Relaxed structures: TaCo2Al

In TaCo2Al, one Ta atom in 8 was replaced by V, Zr or W. All runs used one cell of 32 atoms, in which the atoms and the lattice relaxed.

TaCo2Al (Fm-3m), spin-polarized, relaxed in HSE03:
{"group": "Fm-3m", "cell": {"a": 5.943}, "sites": [["Al", "4b", 0, 0, 0.5], ["Co", "8c", 0.25, 0.25, 0.25], ["Ta", "4a", 0, 0, 0]]}

V substituting for Ta in TaCo2Al (Fm-3m), 1 in 8, spin-polarized, relaxed in r2SCAN:
{"group": "Fm-3m", "cell": {"a": 11.797}, "sites": [["Al", "8c", 0.25, 0.25, 0.25], ["Al", "24e", 0, 0, 0.2483], ["Co", "32f", 0.123, 0.123, 0.123], ["Co", "32f", 0.1249, 0.1249, 0.3751], ["Ta", "4b", 0, 0, 0.5], ["Ta", "24d", 0, 0.25, 0.25], ["V", "4a", 0, 0, 0]]}

V substituting for Ta in TaCo2Al (Fm-3m), 1 in 8, spin-polarized, relaxed in PBEsol:
{"group": "Fm-3m", "cell": {"a": 11.731}, "sites": [["Al", "8c", 0.25, 0.25, 0.25], ["Al", "24e", 0, 0, 0.2478], ["Co", "32f", 0.1232, 0.1232, 0.1232], ["Co", "32f", 0.1248, 0.1248, 0.3752], ["Ta", "4b", 0, 0, 0.5], ["Ta", "24d", 0, 0.25, 0.25], ["V", "4a", 0, 0, 0]]}

Zr substituting for Ta in TaCo2Al (Fm-3m), 1 in 8, spin-polarized, relaxed in r2SCAN:
{"group": "Fm-3m", "cell": {"a": 11.873}, "sites": [["Al", "8c", 0.25, 0.25, 0.25], ["Al", "24e", 0, 0, 0.2511], ["Co", "32f", 0.125, 0.125, 0.375], ["Co", "32f", 0.1276, 0.1276, 0.1276], ["Ta", "4b", 0, 0, 0.5], ["Ta", "24d", 0, 0.25, 0.25], ["Zr", "4a", 0, 0, 0]]}

Zr substituting for Ta in TaCo2Al (Fm-3m), 1 in 8, spin-polarized, relaxed in PBEsol:
{"group": "Fm-3m", "cell": {"a": 11.805}, "sites": [["Al", "8c", 0.25, 0.25, 0.25], ["Al", "24e", 0, 0, 0.251], ["Co", "32f", 0.125, 0.125, 0.375], ["Co", "32f", 0.1276, 0.1276, 0.1276], ["Ta", "4b", 0, 0, 0.5], ["Ta", "24d", 0, 0.25, 0.25], ["Zr", "4a", 0, 0, 0]]}

Zr substituting for Ta in TaCo2Al (Fm-3m), 1 in 8, spin-polarized, relaxed in HSE06:
{"group": "Fm-3m", "cell": {"a": 11.915}, "sites": [["Al", "8c", 0.25, 0.25, 0.25], ["Al", "24e", 0, 0, 0.251], ["Co", "32f", 0.125, 0.125, 0.375], ["Co", "32f", 0.1274, 0.1274, 0.1274], ["Ta", "4b", 0, 0, 0.5], ["Ta", "24d", 0, 0.25, 0.25], ["Zr", "4a", 0, 0, 0]]}

Zr substituting for Ta in TaCo2Al (Fm-3m), 1 in 8, spin-polarized, relaxed in HSE03:
{"group": "Fm-3m", "cell": {"a": 11.924}, "sites": [["Al", "8c", 0.25, 0.25, 0.25], ["Al", "24e", 0, 0, 0.251], ["Co", "32f", 0.125, 0.125, 0.375], ["Co", "32f", 0.1274, 0.1274, 0.1274], ["Ta", "4b", 0, 0, 0.5], ["Ta", "24d", 0, 0.25, 0.25], ["Zr", "4a", 0, 0, 0]]}

W substituting for Ta in TaCo2Al (Fm-3m), 1 in 8, spin-polarized, relaxed in r2SCAN:
{"group": "Fm-3m", "cell": {"a": 11.829}, "sites": [["Al", "8c", 0.25, 0.25, 0.25], ["Al", "24e", 0, 0, 0.2496], ["Co", "32f", 0.1237, 0.1237, 0.1237], ["Co", "32f", 0.125, 0.125, 0.375], ["Ta", "4b", 0, 0, 0.5], ["Ta", "24d", 0, 0.25, 0.25], ["W", "4a", 0, 0, 0]]}

W substituting for Ta in TaCo2Al (Fm-3m), 1 in 8, spin-polarized, relaxed in PBEsol:
{"group": "Fm-3m", "cell": {"a": 11.762}, "sites": [["Al", "8c", 0.25, 0.25, 0.25], ["Al", "24e", 0, 0, 0.2494], ["Co", "32f", 0.1237, 0.1237, 0.1237], ["Co", "32f", 0.1249, 0.1249, 0.3751], ["Ta", "4b", 0, 0, 0.5], ["Ta", "24d", 0, 0.25, 0.25], ["W", "4a", 0, 0, 0]]}

W substituting for Ta in TaCo2Al (Fm-3m), 1 in 8, spin-polarized, relaxed in HSE06:
{"group": "Fm-3m", "cell": {"a": 11.861}, "sites": [["Al", "8c", 0.25, 0.25, 0.25], ["Al", "24e", 0, 0, 0.2496], ["Co", "32f", 0.1237, 0.1237, 0.1237], ["Co", "32f", 0.125, 0.125, 0.375], ["Ta", "4b", 0, 0, 0.5], ["Ta", "24d", 0, 0.25, 0.25], ["W", "4a", 0, 0, 0]]}

W substituting for Ta in TaCo2Al (Fm-3m), 1 in 8, spin-polarized, relaxed in HSE03:
{"group": "Fm-3m", "cell": {"a": 11.868}, "sites": [["Al", "8c", 0.25, 0.25, 0.25], ["Al", "24e", 0, 0, 0.2496], ["Co", "32f", 0.1237, 0.1237, 0.1237], ["Co", "32f", 0.125, 0.125, 0.375], ["Ta", "4b", 0, 0, 0.5], ["Ta", "24d", 0, 0.25, 0.25], ["W", "4a", 0, 0, 0]]}
